Relaxed structures: UFe2B6

One point defect at a time was put into UFe2B6: Fe vacancy; B interstitial. The perfect cell has 27 atoms. In each cell the atoms and the lattice relaxed.

UFe2B6 (Immm), spin-polarized, relaxed in PBEsol:
{"group": "Immm", "cell": {"a": 3.093, "b": 6.026, "c": 8.162}, "sites": [["B", "4h", 0, 0.3542, 0.5], ["B", "8l", 0, 0.2611, 0.3034], ["Fe", "4i", 0, 0, 0.1517], ["U", "2d", 0, 0.5, 0]]}

A neutral Fe vacancy in UFe2B6 (Immm), 27-atom cell, spin-polarized, relaxed in PBEsol:
{"group": "Imm2", "cell": {"a": 6.022, "b": 9.181, "c": 8.103}, "sites": [["B", "4c", 0.1459, 0.5, 0.9977], ["B", "4c", 0.2393, 0.5, 0.1964], ["B", "4c", 0.2446, 0, 0.2968], ["B", "8e", 0.1437, 0.1652, 0.0005], ["B", "8e", 0.2379, 0.1665, 0.8038], ["B", "8e", 0.238, 0.1658, 0.1977], ["Fe", "2a", 0, 0, 0.855], ["Fe", "4d", 0, 0.3281, 0.1518], ["Fe", "4d", 0, 0.3342, 0.8496], ["U", "2b", 0, 0.5, 0.5046], ["U", "4d", 0, 0.1642, 0.4982]]}

A neutral Fe vacancy in UFe2B6 (Immm), 27-atom cell, spin-polarized, relaxed in r2SCAN (doubtful):
{"group": "Imm2", "cell": {"a": 6.219, "b": 9.216, "c": 8.162}, "sites": [["B", "4c", 0.1445, 0.5, 0], ["B", "4c", 0.2368, 0.5, 0.8032], ["B", "4c", 0.2492, 0, 0.7003], ["B", "8e", 0.1426, 0.1645, 0.9999], ["B", "8e", 0.2341, 0.1661, 0.8025], ["B", "8e", 0.2416, 0.1666, 0.1954], ["Fe", "2a", 0, 0, 0.1496], ["Fe", "4d", 0, 0.3284, 0.8468], ["Fe", "4d", 0, 0.3342, 0.1541], ["U", "2b", 0, 0.5, 0.4982], ["U", "4d", 0, 0.1668, 0.5021]]}

A neutral B interstitial in UFe2B6 (Immm), 27-atom cell, spin-polarized, relaxed in PBEsol:
28
Lattice="-0.0939 -6.1508 0.0454 4.6823 -3.0325 4.0901 -4.6938 2.9717 4.0581" pbc="T T T"
Fe -0.008 -0.05 1.262
B 1.398 -1.656 1.55
B -1.637 -4.699 1.641
B 1.456 -4.633 1.614
B -1.638 -1.529 1.597
B -0.109 -4.545 2.514
B -0.105 -1.675 2.463
Fe -1.643 -3.091 2.91
Fe 1.5 -3.119 2.875
U -1.634 -0.058 4.04
B -3.273 2.043 4.036
U 4.551 -6.163 4.086
U 1.478 -6.088 4.113
B -0.12 -3.964 4.117
B 3.092 -3.985 4.059
B -3.279 -2.278 4.073
B 0.037 -2.161 4.056
B 3.084 -2.209 4.097
Fe -2.157 -3.327 5.448
Fe 1.575 -3.081 5.369
B -0.378 -2.883 5.628
B 0.151 -1.357 5.569
B -0.191 -4.588 5.722
B -1.551 -1.606 6.465
B 1.61 -1.389 6.514
B -1.809 -4.896 6.578
B 1.479 -4.735 6.562
Fe -0.155 -6.123 6.965
